Relaxed structures: C3H5NS2

Hydrostatic pressure was applied to C3H5NS2. The atoms and the lattice relaxed at each pressure.

C3H5NS2 (P-1), relaxed in HSE06+D3 (VASP):
{"group": "P-1", "cell": {"a": 5.502, "b": 6.5, "c": 7.734, "alpha": 84.36, "beta": 73.85, "gamma": 71.57}, "sites": [["C", "2i", 0.068, 0.6608, 0.2352], ["C", "2i", 0.114, 0.9615, 0.6994], ["C", "2i", 0.2992, 0.7438, 0.1278], ["H", "2i", 0.0014, 0.4162, 0.8529], ["H", "2i", 0.1288, 0.5408, 0.3362], ["H", "2i", 0.316, 0.1774, 0.5915], ["H", "2i", 0.3447, 0.7166, 0.9839], ["H", "2i", 0.4766, 0.6672, 0.1747], ["N", "2i", 0.1465, 0.1556, 0.6776], ["S", "2i", 0.1968, 0.0321, 0.1651], ["S", "2i", 0.3341, 0.7299, 0.6126]]}

C3H5NS2 (P-1), relaxed in rVV10 (our DFT code):
{"group": "P-1", "cell": {"a": 5.367, "b": 6.434, "c": 7.593, "alpha": 84.95, "beta": 75.68, "gamma": 72.06}, "sites": [["C", "2i", 0.0713, 0.6551, 0.2313], ["C", "2i", 0.1106, 0.9604, 0.7003], ["C", "2i", 0.3079, 0.7384, 0.1239], ["H", "2i", 0.0036, 0.4233, 0.8591], ["H", "2i", 0.1345, 0.5344, 0.3356], ["H", "2i", 0.3184, 0.1805, 0.5935], ["H", "2i", 0.3484, 0.7137, 0.9773], ["H", "2i", 0.491, 0.6595, 0.1727], ["N", "2i", 0.1466, 0.1576, 0.6814], ["S", "2i", 0.2087, 0.034, 0.1643], ["S", "2i", 0.334, 0.7252, 0.6101]]}

C3H5NS2 (P-1), at 1.5 GPa, relaxed in HSE06+D3 (VASP):
{"group": "P-1", "cell": {"a": 5.263, "b": 6.252, "c": 7.444, "alpha": 85.44, "beta": 76.07, "gamma": 72.42}, "sites": [["C", "2i", 0.0734, 0.6493, 0.2276], ["C", "2i", 0.109, 0.9623, 0.7002], ["C", "2i", 0.3104, 0.7373, 0.1225], ["H", "2i", 0.0011, 0.4297, 0.8664], ["H", "2i", 0.138, 0.5242, 0.3309], ["H", "2i", 0.3181, 0.1862, 0.5951], ["H", "2i", 0.3522, 0.7126, 0.974], ["H", "2i", 0.4953, 0.6566, 0.1719], ["N", "2i", 0.1453, 0.1627, 0.6828], ["S", "2i", 0.2094, 0.0338, 0.1663], ["S", "2i", 0.3325, 0.7246, 0.6096]]}

C3H5NS2 (P-1), at 1.5 GPa, relaxed in rVV10 (our DFT code):
{"group": "P-1", "cell": {"a": 5.191, "b": 6.231, "c": 7.395, "alpha": 85.71, "beta": 77.39, "gamma": 72.81}, "sites": [["C", "2i", 0.0749, 0.6456, 0.2245], ["C", "2i", 0.1073, 0.9615, 0.701], ["C", "2i", 0.3156, 0.734, 0.1197], ["H", "2i", 0.0047, 0.4333, 0.8709], ["H", "2i", 0.1413, 0.5193, 0.3295], ["H", "2i", 0.3194, 0.1892, 0.5961], ["H", "2i", 0.3542, 0.7107, 0.9699], ["H", "2i", 0.4957, 0.3472, 0.8291], ["N", "2i", 0.1458, 0.1644, 0.6855], ["S", "2i", 0.2165, 0.0365, 0.1646], ["S", "2i", 0.3327, 0.7219, 0.6072]]}

C3H5NS2 (P-1), at 1.5 GPa, relaxed in r2SCAN+D3(BJ) (our DFT code):
{"group": "P-1", "cell": {"a": 5.184, "b": 6.194, "c": 7.359, "alpha": 85.38, "beta": 77.25, "gamma": 72.67}, "sites": [["C", "2i", 0.0755, 0.6456, 0.2253], ["C", "2i", 0.1065, 0.9625, 0.7006], ["C", "2i", 0.3148, 0.7351, 0.1206], ["H", "2i", 0.0032, 0.4323, 0.8701], ["H", "2i", 0.1423, 0.5185, 0.3298], ["H", "2i", 0.317, 0.1898, 0.5959], ["H", "2i", 0.355, 0.7109, 0.9712], ["H", "2i", 0.498, 0.3452, 0.8272], ["N", "2i", 0.144, 0.1653, 0.6847], ["S", "2i", 0.2135, 0.0364, 0.1636], ["S", "2i", 0.3302, 0.7242, 0.6063]]}

C3H5NS2 (P-1), at 3 GPa, relaxed in HSE06+D3 (VASP):
{"group": "P-1", "cell": {"a": 5.149, "b": 6.106, "c": 7.273, "alpha": 85.65, "beta": 77.05, "gamma": 72.89}, "sites": [["C", "2i", 0.0777, 0.6425, 0.2246], ["C", "2i", 0.1062, 0.9626, 0.7005], ["C", "2i", 0.3169, 0.7348, 0.1195], ["H", "2i", 0.0001, 0.5627, 0.1275], ["H", "2i", 0.1455, 0.5134, 0.3292], ["H", "2i", 0.3176, 0.1929, 0.5947], ["H", "2i", 0.3577, 0.7105, 0.9681], ["H", "2i", 0.4944, 0.3466, 0.8288], ["N", "2i", 0.143, 0.1677, 0.6837], ["S", "2i", 0.2147, 0.0369, 0.1647], ["S", "2i", 0.3318, 0.7218, 0.6076]]}

C3H5NS2 (P-1), at 3 GPa, relaxed in rVV10 (our DFT code):
{"group": "P-1", "cell": {"a": 5.086, "b": 6.117, "c": 7.257, "alpha": 85.95, "beta": 78.34, "gamma": 73.22}, "sites": [["C", "2i", 0.0759, 0.6404, 0.2222], ["C", "2i", 0.1054, 0.9618, 0.7008], ["C", "2i", 0.3192, 0.7315, 0.1174], ["H", "2i", 0.0068, 0.4395, 0.8756], ["H", "2i", 0.1446, 0.5115, 0.3286], ["H", "2i", 0.3214, 0.1936, 0.5957], ["H", "2i", 0.3558, 0.7092, 0.9653], ["H", "2i", 0.4883, 0.3512, 0.8301], ["N", "2i", 0.1463, 0.1678, 0.6868], ["S", "2i", 0.2215, 0.0378, 0.1645], ["S", "2i", 0.3317, 0.7198, 0.605]]}

C3H5NS2 (P-1), at 3 GPa, relaxed in r2SCAN+D3(BJ) (our DFT code):
{"group": "P-1", "cell": {"a": 5.082, "b": 6.06, "c": 7.218, "alpha": 85.59, "beta": 78.18, "gamma": 73.19}, "sites": [["C", "2i", 0.0773, 0.6393, 0.2235], ["C", "2i", 0.1048, 0.9629, 0.7006], ["C", "2i", 0.3182, 0.7327, 0.1182], ["H", "2i", 0.0042, 0.4409, 0.8738], ["H", "2i", 0.147, 0.5098, 0.3297], ["H", "2i", 0.3186, 0.1956, 0.5955], ["H", "2i", 0.3556, 0.7096, 0.9663], ["H", "2i", 0.4903, 0.3488, 0.8289], ["N", "2i", 0.144, 0.1697, 0.6857], ["S", "2i", 0.2178, 0.0387, 0.1632], ["S", "2i", 0.3297, 0.7218, 0.6045]]}

C3H5NS2 (P-1), at 4.5 GPa, relaxed in HSE06+D3 (VASP):
{"group": "P-1", "cell": {"a": 5.053, "b": 5.993, "c": 7.148, "alpha": 85.82, "beta": 78.07, "gamma": 73.24}, "sites": [["C", "2i", 0.0792, 0.6373, 0.2228], ["C", "2i", 0.1048, 0.9627, 0.7007], ["C", "2i", 0.3198, 0.7328, 0.1177], ["H", "2i", 0.0005, 0.4451, 0.8759], ["H", "2i", 0.1497, 0.5066, 0.3295], ["H", "2i", 0.3196, 0.1972, 0.596], ["H", "2i", 0.3575, 0.7101, 0.9641], ["H", "2i", 0.4875, 0.3507, 0.8301], ["N", "2i", 0.1437, 0.171, 0.6858], ["S", "2i", 0.2187, 0.0387, 0.1655], ["S", "2i", 0.3315, 0.7196, 0.606]]}

C3H5NS2 (P-1), at 4.5 GPa, relaxed in rVV10 (our DFT code):
{"group": "P-1", "cell": {"a": 5.003, "b": 5.997, "c": 7.19, "alpha": 86.1, "beta": 79.27, "gamma": 73.67}, "sites": [["C", "2i", 0.0764, 0.635, 0.221], ["C", "2i", 0.1042, 0.9619, 0.7007], ["C", "2i", 0.3199, 0.7301, 0.1157], ["H", "2i", 0.0096, 0.4469, 0.8772], ["H", "2i", 0.1489, 0.5041, 0.328], ["H", "2i", 0.3223, 0.1986, 0.5961], ["H", "2i", 0.3519, 0.7096, 0.9626], ["H", "2i", 0.4832, 0.3544, 0.8326], ["N", "2i", 0.1466, 0.1716, 0.6877], ["S", "2i", 0.2241, 0.0405, 0.165], ["S", "2i", 0.3312, 0.7179, 0.6036]]}

C3H5NS2 (P-1), at 4.5 GPa, relaxed in r2SCAN+D3(BJ) (our DFT code):
{"group": "P-1", "cell": {"a": 5.004, "b": 5.95, "c": 7.125, "alpha": 85.68, "beta": 78.97, "gamma": 73.57}, "sites": [["C", "2i", 0.078, 0.6339, 0.2225], ["C", "2i", 0.1038, 0.9632, 0.7006], ["C", "2i", 0.3197, 0.7307, 0.1164], ["H", "2i", 0.0057, 0.4489, 0.8755], ["H", "2i", 0.1505, 0.5028, 0.3303], ["H", "2i", 0.3204, 0.2002, 0.5956], ["H", "2i", 0.3538, 0.7089, 0.963], ["H", "2i", 0.4851, 0.3524, 0.8308], ["N", "2i", 0.1448, 0.1734, 0.6868], ["S", "2i", 0.2206, 0.0406, 0.1633], ["S", "2i", 0.3295, 0.7199, 0.6031]]}

C3H5NS2 (P-1), at 6 GPa, relaxed in HSE06+D3 (VASP):
{"group": "P-1", "cell": {"a": 4.981, "b": 5.913, "c": 7.052, "alpha": 85.78, "beta": 78.71, "gamma": 73.43}, "sites": [["C", "2i", 0.0797, 0.6337, 0.222], ["C", "2i", 0.1038, 0.9624, 0.7009], ["C", "2i", 0.3217, 0.7312, 0.116], ["H", "2i", 0.0024, 0.4501, 0.8775], ["H", "2i", 0.1524, 0.5016, 0.3304], ["H", "2i", 0.3216, 0.1998, 0.5955], ["H", "2i", 0.3576, 0.7089, 0.9608], ["H", "2i", 0.4823, 0.3534, 0.831], ["N", "2i", 0.1445, 0.1729, 0.6865], ["S", "2i", 0.2215, 0.0402, 0.1641], ["S", "2i", 0.3308, 0.7175, 0.6045]]}

C3H5NS2 (P-1), at 6 GPa, relaxed in rVV10 (our DFT code):
{"group": "P-1", "cell": {"a": 4.955, "b": 5.933, "c": 7.094, "alpha": 85.96, "beta": 79.6, "gamma": 73.8}, "sites": [["C", "2i", 0.0773, 0.6321, 0.2205], ["C", "2i", 0.1032, 0.9619, 0.7007], ["C", "2i", 0.3222, 0.7287, 0.1147], ["H", "2i", 0.0096, 0.4508, 0.879], ["H", "2i", 0.1506, 0.4995, 0.3292], ["H", "2i", 0.3239, 0.2009, 0.5952], ["H", "2i", 0.3538, 0.7085, 0.9598], ["H", "2i", 0.4793, 0.3566, 0.8325], ["N", "2i", 0.147, 0.1733, 0.6881], ["S", "2i", 0.2267, 0.0415, 0.1642], ["S", "2i", 0.3307, 0.7165, 0.6026]]}

C3H5NS2 (P-1), at 6 GPa, relaxed in r2SCAN+D3(BJ) (our DFT code):
{"group": "P-1", "cell": {"a": 4.943, "b": 5.878, "c": 7.037, "alpha": 85.69, "beta": 79.45, "gamma": 73.79}, "sites": [["C", "2i", 0.0784, 0.6306, 0.222], ["C", "2i", 0.103, 0.9631, 0.7006], ["C", "2i", 0.3214, 0.7292, 0.1153], ["H", "2i", 0.0071, 0.4533, 0.8771], ["H", "2i", 0.1523, 0.4981, 0.3311], ["H", "2i", 0.3225, 0.2026, 0.5948], ["H", "2i", 0.3541, 0.708, 0.9602], ["H", "2i", 0.4808, 0.3549, 0.8314], ["N", "2i", 0.1456, 0.1753, 0.6871], ["S", "2i", 0.2233, 0.0417, 0.163], ["S", "2i", 0.3293, 0.7182, 0.6019]]}
